Crystal record: Fe3In2Si4 (Cmcm)

This crystal was derived from Fe3Al2Si4 (Cmcm) by replacing Al by In.

Method
The geometry is from r2SCAN (our DFT code, 500 eV cutoff) under symmetry constraints. Values from the hybrid HSE06 (our DFT code) and PBEsol (our DFT code) follow a separate relaxation.

Computing times, on virtual CPUs of a shared AMD EPYC server
Method | k-points | One run
r2SCAN (our DFT code) | 8×8×3 | 2.1 min on 1 CPU
r2SCAN (VASP) | 8×8×3 | not given
PBEsol (our DFT code) | 8×8×3 | 82 s on 1 CPU
r2SCAN+rVV10 (our DFT code) | 8×8×3 | 2.9 min on 8 CPUs
HSE06 (our DFT code) | 8×8×3 | 76 s on 12 CPUs
HISS (our DFT code) | 8×8×3 | 86 s on 12 CPUs
One run is the wall time to compute the 18-atom cell from scratch, at fixed geometry with those k-points, plus any analysis of its bands, orbitals and charges, which differs between methods.

The properties listed below are for a state with no moment on Fe. HSE06 tends to make a metal's bands too wide and its moments too large, so a GGA is often nearer to measurement. The density of states is a broadened average over interpolated bands, and can be 20% or more from the value at the Fermi level itself.

Structure
The crystal is orthorhombic (Cmcm). Its primitive cell in POSCAR format:
Fe3In2Si4
1.0
1.8283 -6.4825 0
1.8283 6.4825 0
0 0 10.4582
In Si Fe
4 8 6
Direct
0.5557 0.4443 0.6088
0.4443 0.5557 0.3912
0.4443 0.5557 0.1088
0.5557 0.4443 0.8912
0.2424 0.7576 0.25
0.7576 0.2424 0.75
0.0604 0.9396 0.25
0.9396 0.0604 0.75
0.8117 0.1883 0.012
0.1883 0.8117 0.988
0.1883 0.8117 0.512
0.8117 0.1883 0.488
0.8459 0.1541 0.25
0.1541 0.8459 0.75
0.6591 0.3409 0.1292
0.3409 0.6591 0.8708
0.3409 0.6591 0.6292
0.6591 0.3409 0.3708

Stability
At 0 K, PBEsol finds no imaginary vibration at the zone centre. In r2SCAN it is unstable against its elements.

Properties
Formation energy (eV/atom): r2SCAN gives 0.066, HSE06 gives 0.322, PBEsol gives −0.224
Volume per atom (Å³): r2SCAN gives 13.77, HSE06 gives 13.58, PBEsol gives 13.64
Bulk modulus (GPa): PBEsol gives 159
Density of states within 0.4 eV of E_F (states/eV per atom): r2SCAN gives 0.38, HSE06 gives 0.16, PBEsol gives 0.42

It has no band gap in r2SCAN, and the states at the Fermi level are mainly Fe d. It has none in HSE06 or HISS either.